Relaxed structures: Pb6S5Se

Biaxial strain was applied to Pb6S5Se in the (100) plane. Positive strain is tensile. Indices refer to the conventional cell of the ordered crystal (C2/m). On the cubic axes of the simpler crystal in which S and Se aren't told apart, (100) is of the type {110}. The atoms and the rest of the lattice relaxed, so that the only stress is the imposed one.

Pb6S5Se (C2/m), -3% biaxial strain in the (100) plane, relaxed in PBEsol (VASP):
{"group": "C2/m", "cell": {"a": 13.523, "b": 5.758, "c": 8.147, "beta": 107.53}, "sites": [["Pb", "2b", 0, 0.5, 0], ["Pb", "2d", 0, 0.5, 0.5], ["Pb", "4i", 0.1691, 0, 0.3393], ["Pb", "4i", 0.1703, 0, 0.8307], ["S", "2c", 0, 0, 0.5], ["S", "4i", 0.1644, 0.5, 0.3327], ["S", "4i", 0.1673, 0.5, 0.833], ["Se", "2a", 0, 0, 0]]}

Pb6S5Se (C2/m), -1.5% biaxial strain in the (100) plane, relaxed in PBEsol (VASP):
{"group": "C2/m", "cell": {"a": 13.396, "b": 5.847, "c": 8.273, "beta": 107.98}, "sites": [["Pb", "2b", 0, 0.5, 0], ["Pb", "2d", 0, 0.5, 0.5], ["Pb", "4i", 0.1691, 0, 0.3393], ["Pb", "4i", 0.1703, 0, 0.8308], ["S", "2c", 0, 0, 0.5], ["S", "4i", 0.1645, 0.5, 0.3329], ["S", "4i", 0.1672, 0.5, 0.8328], ["Se", "2a", 0, 0, 0]]}

Pb6S5Se (C2/m), +1.5% biaxial strain in the (100) plane, relaxed in PBEsol (VASP):
{"group": "C2/m", "cell": {"a": 13.16, "b": 6.025, "c": 8.525, "beta": 108.89}, "sites": [["Pb", "2b", 0, 0.5, 0], ["Pb", "2d", 0, 0.5, 0.5], ["Pb", "4i", 0.1691, 0, 0.3393], ["Pb", "4i", 0.1704, 0, 0.8307], ["S", "2c", 0, 0, 0.5], ["S", "4i", 0.1646, 0.5, 0.3332], ["S", "4i", 0.1671, 0.5, 0.8326], ["Se", "2a", 0, 0, 0]]}

Pb6S5Se (C2/m), +3% biaxial strain in the (100) plane, relaxed in PBEsol (VASP):
{"group": "C2/m", "cell": {"a": 13.052, "b": 6.114, "c": 8.651, "beta": 109.35}, "sites": [["Pb", "2b", 0, 0.5, 0], ["Pb", "2d", 0, 0.5, 0.5], ["Pb", "4i", 0.1691, 0, 0.3394], ["Pb", "4i", 0.1703, 0, 0.8306], ["S", "2c", 0, 0, 0.5], ["S", "4i", 0.1647, 0.5, 0.3333], ["S", "4i", 0.167, 0.5, 0.8324], ["Se", "2a", 0, 0, 0]]}

Pb6S5Se (C2/m), +3% biaxial strain in the (100) plane, other dimensions held, relaxed in PBEsol (VASP):
{"group": "C2/m", "cell": {"a": 13.315, "b": 6.114, "c": 8.651, "beta": 108.95}, "sites": [["Pb", "2b", 0, 0.5, 0], ["Pb", "2d", 0, 0.5, 0.5], ["Pb", "4i", 0.1691, 0, 0.3393], ["Pb", "4i", 0.1703, 0, 0.8307], ["S", "2c", 0, 0, 0.5], ["S", "4i", 0.165, 0.5, 0.3335], ["S", "4i", 0.167, 0.5, 0.8324], ["Se", "2a", 0, 0, 0]]}
